Relaxed structures: Cs2PbCdBr6

A uniaxial stress strained Cs2PbCdBr6 along [010]. Positive strain is tensile. The atoms and the rest of the lattice relaxed, so that the only stress is the imposed one.

Cs2PbCdBr6 (Pmm2), -1.2% uniaxial strain along [010], relaxed in LDA:
{"group": "Pmm2", "cell": {"a": 5.626, "b": 10.879, "c": 5.69}, "sites": [["Br", "1a", 0, 0, 0.996], ["Br", "1b", 0, 0.5, 0.9762], ["Br", "1c", 0.5, 0, 0.4891], ["Br", "1d", 0.5, 0.5, 0.4311], ["Br", "2g", 0, 0.2353, 0.5366], ["Cd", "1a", 0, 0, 0.4632], ["Cs", "2h", 0.5, 0.2324, 0.9863], ["Pb", "1b", 0, 0.5, 0.4751]]}

Cs2PbCdBr6 (Pmm2), +1.2% uniaxial strain along [010], relaxed in LDA:
{"group": "Pmm2", "cell": {"a": 5.597, "b": 11.144, "c": 5.626}, "sites": [["Br", "1a", 0, 0, 0.9959], ["Br", "1b", 0, 0.5, 0.9825], ["Br", "1c", 0.5, 0, 0.4964], ["Br", "1d", 0.5, 0.5, 0.4284], ["Br", "2g", 0, 0.2359, 0.4975], ["Cd", "1a", 0, 0, 0.4947], ["Cs", "2h", 0.5, 0.231, 0.9994], ["Pb", "1b", 0, 0.5, 0.485]]}

Cs2PbCdBr6 (Pmm2), +2.4% uniaxial strain along [010], relaxed in LDA:
{"group": "Pmm2", "cell": {"a": 5.581, "b": 11.276, "c": 5.619}, "sites": [["Br", "1a", 0, 0, 0.9965], ["Br", "1b", 0, 0.5, 0.9823], ["Br", "1c", 0.5, 0, 0.4979], ["Br", "1d", 0.5, 0.5, 0.4194], ["Br", "2g", 0, 0.2355, 0.496], ["Cd", "1a", 0, 0, 0.497], ["Cs", "2h", 0.5, 0.2298, 0.003], ["Pb", "1b", 0, 0.5, 0.4855]]}

Cs2PbCdBr6 (Pmm2), +2.4% uniaxial strain along [010], other dimensions held, relaxed in LDA:
{"group": "Pmm2", "cell": {"a": 5.613, "b": 11.276, "c": 5.643}, "sites": [["Br", "1a", 0, 0, 0.996], ["Br", "1b", 0, 0.5, 0.9809], ["Br", "1c", 0.5, 0, 0.4978], ["Br", "1d", 0.5, 0.5, 0.4248], ["Br", "2g", 0, 0.2353, 0.4945], ["Cd", "1a", 0, 0, 0.4971], ["Cs", "2h", 0.5, 0.2291, 0.0035], ["Pb", "1b", 0, 0.5, 0.4838]]}
